Tetragonal HgCu4S5 from first principles

This crystal was derived from HgZn4S5 (I-4; itself made from ZnS by substitution) by replacing Zn by Mg, then replacing Mg by Cu.

Method
Structure relaxed by r2SCAN in the program VASP. Also run on that structure: vdW-DF2 (VASP). Relaxed separately: PBEsol (VASP) and the machine-learned potential SevenNet-0.

Computing times, on virtual CPUs of a shared Intel Xeon server
Method | k-points | One run
r2SCAN (VASP) | 7×7×7 | 3.9 min on 16 CPUs
PBEsol (VASP) | 7×7×7 | 3.7 min on 2 CPUs
vdW-DF2 (VASP) | 7×7×7 | 4.4 min on 2 CPUs
revTPSS (VASP) | 7×7×7 | 9.6 min on 6 CPUs
HSE06 (VASP) | 4×4×4 | 20 min on 16 CPUs
SevenNet-0 | n/a | under 1 s on 1 CPU
One run is the wall time to compute the 10-atom cell from scratch, at fixed geometry with those k-points, plus any analysis of its bands, orbitals and charges, which differs between methods.

The formation energy's elemental references include the S8 molecule. Optical values are for the mean permittivity over polarisations, from direct transitions, broadened by 0.1 eV or more, and lack excitons, local fields and phonons. They have a k-mesh of their own (10×10×10), which can leave them a few per cent off. Free electrons have Gaussian fillings of 0.2 eV here, and an assumed damping of 0.1 eV. In tests on known metals, the reflectance of orange or red light was typically 5 points off, but up to 30 in coloured ones such as copper and gold. A good reflector's index mostly follows from the damping, and can be several times off. In tests on known crystals, the index and extinction at 193 nm were typically 0.1 off, and at times 0.6. vdW-DF2 is the second nonlocal van der Waals functional, made for molecules. The density of states is a broadened average over interpolated bands, and can be 20% or more from the value at the Fermi level itself.

Structure
data_HgCu4S5
_symmetry_space_group_name_H-M 'I-4'
_symmetry_Int_Tables_number 82
_cell_length_a 8.349
_cell_length_b 8.349
_cell_length_c 5.356
_cell_angle_alpha 90
_cell_angle_beta 90
_cell_angle_gamma 90
loop_
_atom_site_label
_atom_site_fract_x
_atom_site_fract_y
_atom_site_fract_z
S1 0.2806 0.3875 0.2214
S2 0.5 0 0.25
Cu1 0.4023 0.1944 0.0033
Hg1 0 0 0

Stability
At 0 K, SevenNet-0 finds no imaginary vibration in a supercell of 80 atoms.

Properties
Formation energy (eV/atom): r2SCAN gives −0.245, PBEsol gives −0.192, SevenNet-0 gives −0.147
Volume per atom (Å³): r2SCAN gives 18.67, PBEsol gives 18.25, SevenNet-0 gives 19.17
Reflectance at 589 nm (%): r2SCAN gives 65.1, PBEsol gives 58.5, vdW-DF2 gives 52.5
Refractive index at 589 nm: r2SCAN gives 0.34, PBEsol gives 0.39, vdW-DF2 gives 0.41
Extinction coefficient at 193 nm: r2SCAN gives 2.05, PBEsol gives 1.76, vdW-DF2 gives 1.78
Bulk modulus (GPa): SevenNet-0 gives 77
Density of states at E_F (states/eV per atom): r2SCAN gives 0.72, PBEsol gives 0.71, vdW-DF2 gives 0.75

It has no band gap in r2SCAN, and the states at the Fermi level are mainly Cu d and S p.